Relaxed structures: Co3PdNi

Films of Co3PdNi were cut with (001) or (010) faces. Each has the bulk's composition, and bare surfaces. Indices refer to the conventional cell of the ordered crystal (Cmcm). The in-plane lattice was held at the bulk's, and all atoms relaxed.

Co3PdNi (Cmcm), spin-polarized, relaxed in r2SCAN:
{"group": "Cmcm", "cell": {"a": 2.546, "b": 22.663, "c": 4.043}, "sites": [["Co", "4c", 0, 0.0632, 0.25], ["Co", "4c", 0, 0.1233, 0.75], ["Co", "4c", 0, 0.4688, 0.25], ["Ni", "4c", 0, 0.3437, 0.75], ["Pd", "4c", 0, 0.2762, 0.25]]}

The (001) surface of Co3PdNi (Cmcm), 8.1 Å film, spin-polarized, relaxed in r2SCAN:
20
Lattice="11.4031 0.0138 0 -0.2873 2.5297 0 0 0 19.0434" pbc="T T F"
Pd 4.971 1.846 6.219
Ni 7.727 0.877 6.527
Co 2.879 0.327 6.607
Co 0.557 1.344 6.62
Co 9.641 2.376 6.616
Pd 6.091 0.692 8.418
Co 1.512 0.172 8.524
Co 10.563 1.2 8.512
Ni 3.567 1.686 8.48
Co 8.256 2.219 8.534
Co 2.859 0.325 10.51
Co 0.552 1.344 10.532
Co 9.604 2.372 10.52
Ni 7.548 0.857 10.563
Pd 5.024 1.852 10.626
Co 1.475 0.168 12.427
Co 10.558 1.199 12.424
Co 8.237 2.217 12.436
Ni 3.389 1.666 12.516
Pd 6.145 0.698 12.825

The (010) surface of Co3PdNi (Cmcm), 11.2 Å film, spin-polarized, relaxed in r2SCAN:
10
Lattice="4.0428 0 0 0 2.546 0 0 0 23.0252" pbc="T T F"
Pd 3.032 0 6.45
Ni 1.011 0 7.976
Co 3.032 1.273 8.707
Co 1.011 1.273 10.085
Co 3.032 0 10.81
Co 1.011 0 12.215
Co 3.032 1.273 12.941
Co 1.011 1.273 14.318
Ni 3.032 0 15.05
Pd 1.011 0 16.575

The (010) surface of Co3PdNi (Cmcm), 11.2 Å film, spin-polarized, relaxed in PBEsol:
10
Lattice="4.029 0 0 0 2.5353 0 0 0 23.0252" pbc="T T F"
Pd 3.022 0 6.514
Ni 1.007 0 8.023
Co 3.022 1.268 8.733
Co 1.007 1.268 10.116
Co 3.022 0 10.81
Co 1.007 0 12.215
Co 3.022 1.268 12.91
Co 1.007 1.268 14.292
Ni 3.022 0 15.003
Pd 1.007 0 16.511
